Relaxed structures: Pb2SnZnS4

In Pb2SnZnS4, every S atom was replaced by Se or Te. Each began in the structure of Pb2SnZnS4, and the atoms and the lattice relaxed within its symmetry.

Pb2SnZnSe4 (Pm), relaxed in HSE06 (VASP):
{"group": "Pm", "cell": {"a": 7.193, "b": 4.015, "c": 9.249, "beta": 106.81}, "sites": [["Pb", "1a", 0.3489, 0, 0.1886], ["Pb", "1b", 0.0253, 0.5, 0.6595], ["Se", "1a", 0.1772, 0, 0.516], ["Se", "1a", 0.8855, 0, 0.0691], ["Se", "1b", 0.3553, 0.5, 0.9657], ["Se", "1b", 0.6714, 0.5, 0.382], ["Sn", "1b", 0.6875, 0.5, 0.8892], ["Zn", "1a", 0.8488, 0, 0.33]]}

Pb2SnZnSe4 (Pm), relaxed in PBEsol (VASP):
{"group": "Pm", "cell": {"a": 7.137, "b": 3.968, "c": 8.81, "beta": 105.87}, "sites": [["Pb", "1a", 0.3499, 0, 0.2026], ["Pb", "1b", 0.0314, 0.5, 0.6737], ["Se", "1a", 0.1763, 0, 0.5123], ["Se", "1a", 0.8892, 0, 0.0577], ["Se", "1b", 0.3572, 0.5, 0.9666], ["Se", "1b", 0.6687, 0.5, 0.3887], ["Sn", "1b", 0.6832, 0.5, 0.8718], ["Zn", "1a", 0.8442, 0, 0.3265]]}

Pb2SnZnTe4 (Pm), relaxed in PBEsol (VASP):
{"group": "Pm", "cell": {"a": 6.487, "b": 4.273, "c": 10.811, "beta": 105.42}, "sites": [["Pb", "1a", 0.3852, 0, 0.1303], ["Pb", "1b", 0.9836, 0.5, 0.639], ["Sn", "1b", 0.7682, 0.5, 0.9243], ["Te", "1a", 0.2144, 0, 0.5347], ["Te", "1a", 0.8915, 0, 0.1164], ["Te", "1b", 0.3127, 0.5, 0.9191], ["Te", "1b", 0.6001, 0.5, 0.3708], ["Zn", "1a", 0.8443, 0, 0.3655]]}

Pb2SnZnSe4 (Pm), held on the lattice of Pb2SnZnS4, relaxed in HSE06 (VASP):
{"group": "Pm", "cell": {"a": 7.021, "b": 3.841, "c": 8.984, "beta": 108.16}, "sites": [["Pb", "1a", 0.3451, 0, 0.2034], ["Pb", "1b", 0.0287, 0.5, 0.6743], ["Se", "1a", 0.1937, 0, 0.5261], ["Se", "1a", 0.8818, 0, 0.0542], ["Se", "1b", 0.3553, 0.5, 0.9701], ["Se", "1b", 0.6718, 0.5, 0.3842], ["Sn", "1b", 0.6662, 0.5, 0.864], ["Zn", "1a", 0.8574, 0, 0.3237]]}

Pb2SnZnSe4 (Pm), held on the lattice of Pb2SnZnS4, relaxed in PBEsol (VASP):
{"group": "Pm", "cell": {"a": 6.946, "b": 3.793, "c": 8.554, "beta": 107.18}, "sites": [["Pb", "1a", 0.3445, 0, 0.2187], ["Pb", "1b", 0.0295, 0.5, 0.6903], ["Se", "1a", 0.1942, 0, 0.5286], ["Se", "1a", 0.8851, 0, 0.0376], ["Se", "1b", 0.3609, 0.5, 0.9767], ["Se", "1b", 0.6748, 0.5, 0.3901], ["Sn", "1b", 0.6544, 0.5, 0.8413], ["Zn", "1a", 0.8566, 0, 0.3167]]}
